Relaxed structures: Rb2Se

Biaxial strain was applied to Rb2Se in the (001) plane. Positive strain is tensile. The atoms and the rest of the lattice relaxed, so that the only stress is the imposed one.

Rb2Se (Fm-3m), relaxed in MS2 (GPAW):
{"group": "Fm-3m", "cell": {"a": 8.037}, "sites": [["Rb", "8c", 0.25, 0.25, 0.25], ["Se", "4a", 0, 0, 0]]}

Rb2Se (Fm-3m), relaxed in LDA (CP2K):
{"group": "Fm-3m", "cell": {"a": 7.823}, "sites": [["Rb", "8c", 0.25, 0.25, 0.25], ["Se", "4a", 0, 0, 0]]}

Rb2Se (Fm-3m), -0.75% biaxial strain in the (001) plane, relaxed in MS2 (GPAW):
{"group": "I4/mmm", "cell": {"a": 5.641, "c": 8.084}, "sites": [["Rb", "4d", 0, 0.5, 0.25], ["Se", "2a", 0, 0, 0]]}

Rb2Se (Fm-3m), -0.75% biaxial strain in the (001) plane, relaxed in LDA (CP2K):
{"group": "I4/mmm", "cell": {"a": 5.49, "c": 7.872}, "sites": [["Rb", "4d", 0, 0.5, 0.25], ["Se", "2a", 0, 0, 0]]}

Rb2Se (Fm-3m), +0.75% biaxial strain in the (001) plane, relaxed in r2SCAN (VASP):
{"group": "I4/mmm", "cell": {"a": 5.737, "c": 8.005}, "sites": [["Rb", "4d", 0, 0.5, 0.25], ["Se", "2a", 0, 0, 0]]}

Rb2Se (Fm-3m), +0.75% biaxial strain in the (001) plane, relaxed in PBEsol (Quantum ESPRESSO):
{"group": "I4/mmm", "cell": {"a": 5.659, "c": 7.896}, "sites": [["Rb", "4d", 0, 0.5, 0.25], ["Se", "2a", 0, 0, 0]]}

Rb2Se (Fm-3m), +0.75% biaxial strain in the (001) plane, relaxed in MS2 (GPAW):
{"group": "I4/mmm", "cell": {"a": 5.726, "c": 7.992}, "sites": [["Rb", "4d", 0, 0.5, 0.25], ["Se", "2a", 0, 0, 0]]}

Rb2Se (Fm-3m), +0.75% biaxial strain in the (001) plane, relaxed in LDA (CP2K):
{"group": "I4/mmm", "cell": {"a": 5.573, "c": 7.774}, "sites": [["Rb", "4d", 0, 0.5, 0.25], ["Se", "2a", 0, 0, 0]]}

Rb2Se (Fm-3m), +1.5% biaxial strain in the (001) plane, relaxed in r2SCAN (VASP):
{"group": "I4/mmm", "cell": {"a": 5.779, "c": 7.959}, "sites": [["Rb", "4d", 0, 0.5, 0.25], ["Se", "2a", 0, 0, 0]]}

Rb2Se (Fm-3m), +1.5% biaxial strain in the (001) plane, relaxed in PBEsol (Quantum ESPRESSO):
{"group": "I4/mmm", "cell": {"a": 5.701, "c": 7.854}, "sites": [["Rb", "4d", 0, 0.5, 0.25], ["Se", "2a", 0, 0, 0]]}

Rb2Se (Fm-3m), +1.5% biaxial strain in the (001) plane, relaxed in MS2 (GPAW):
{"group": "I4/mmm", "cell": {"a": 5.768, "c": 7.948}, "sites": [["Rb", "4d", 0, 0.5, 0.25], ["Se", "2a", 0, 0, 0]]}

Rb2Se (Fm-3m), +1.5% biaxial strain in the (001) plane, relaxed in LDA (CP2K):
{"group": "I4/mmm", "cell": {"a": 5.615, "c": 7.727}, "sites": [["Rb", "4d", 0, 0.5, 0.25], ["Se", "2a", 0, 0, 0]]}

Rb2Se (Fm-3m), +1.5% biaxial strain in the (001) plane, other dimensions held, relaxed in r2SCAN (VASP):
{"group": "I4/mmm", "cell": {"a": 5.779, "c": 8.052}, "sites": [["Rb", "4d", 0, 0.5, 0.25], ["Se", "2a", 0, 0, 0]]}

Rb2Se (Fm-3m), +1.5% biaxial strain in the (001) plane, other dimensions held, relaxed in PBEsol (Quantum ESPRESSO):
{"group": "I4/mmm", "cell": {"a": 5.701, "c": 7.943}, "sites": [["Rb", "4d", 0, 0.5, 0.25], ["Se", "2a", 0, 0, 0]]}

Rb2Se (Fm-3m), +1.5% biaxial strain in the (001) plane, other dimensions held, relaxed in MS2 (GPAW):
{"group": "I4/mmm", "cell": {"a": 5.768, "c": 8.037}, "sites": [["Rb", "4d", 0, 0.5, 0.25], ["Se", "2a", 0, 0, 0]]}

Rb2Se (Fm-3m), +1.5% biaxial strain in the (001) plane, other dimensions held, relaxed in LDA (CP2K):
{"group": "I4/mmm", "cell": {"a": 5.615, "c": 7.823}, "sites": [["Rb", "4d", 0, 0.5, 0.25], ["Se", "2a", 0, 0, 0]]}
